TaTiMo3 (I4mm)

This crystal was built from TaWMo3 (I4mm; itself made from Mo by substitution) by replacing W by Ti.

The geometry is from r2SCAN (our DFT code, 500 eV cutoff) under symmetry constraints. Values from the hybrid HSE06 (our DFT code) follow a separate relaxation.

Computing times, on virtual CPUs of a shared AMD EPYC server
Method | k-points | One run
r2SCAN (our DFT code) | 12×12×12 | 85 s on 1 CPU
LAK (VASP) | 12×12×12 | not given
MS1 (VASP) | 12×12×12 | not given
HSE06 (our DFT code) | 10×10×10 | 67 s on 8 CPUs
One run is the wall time to compute the 5-atom cell from scratch, at fixed geometry with those k-points, plus any analysis of its bands, orbitals and charges, which differs between methods.

The plasma energy is the unscreened one, from the bands' slopes on the Fermi surface, which was sampled on a fine grid of its own, and not on the k-mesh. It is not the plasmon's energy, which is shifted by transitions between bands. Among metals that have been measured, Drude fits to optical data mostly come within 10% of such values for simple and noble metals. They are up to about 40% lower for transition metals and their compounds, and lower still for strongly correlated ones. The mean over directions is a root mean square. Spin-orbit coupling can matter with Ta: in tests on metals with 5d elements, it lowered the plasma energy by 5% typically and 17% at most. The resistivity is only the part that phonons cause in a perfect, ordered crystal, by the Boltzmann equation with harmonic phonons and no thermal expansion. In tests, half of 74 compounds measured 1.1 to 2 times r2SCAN's value, or 1.2 to 2.1 times PBEsol's, in part from their defects. A quarter measured more, carbides often several times as much, and a few about a third less than was computed. Spin-orbit coupling is left out, and can matter with Ta: in tests with Ta, W, Re, Ir and Pt, leaving it out put the resistivity 4 to 36% low. The mean over directions is the inverse of the mean conductivity, and is near a polycrystal's value. HSE06 tends to make a metal's bands too wide and its moments too large, so a GGA is often nearer to measurement.

data_TaTiMo3
_symmetry_space_group_name_H-M 'I4mm'
_symmetry_Int_Tables_number 107
_cell_length_a 3.176
_cell_length_b 3.176
_cell_length_c 15.931
_cell_angle_alpha 90
_cell_angle_beta 90
_cell_angle_gamma 90
loop_
_atom_site_label
_atom_site_fract_x
_atom_site_fract_y
_atom_site_fract_z
Mo1 0 0 0.9955
Mo2 0 0 0.4032
Mo3 0 0 0.2006
Ta1 0 0 0.6016
Ti1 0 0 0.7991

At 0 K, r2SCAN finds no imaginary vibration in a supercell of 320 atoms.

Property | Method and value
Formation energy (eV/atom) | r2SCAN gives −0.144, HSE06 gives −0.126
Volume per atom (Å³) | r2SCAN gives 16.07, HSE06 gives 15.93
Resistivity from phonons at 300 K (mean over directions), in μΩ cm | r2SCAN gives 11.39
Drude plasma energy (mean over directions), in eV | r2SCAN gives 6.52

It has no band gap in r2SCAN. It has none in HSE06 either.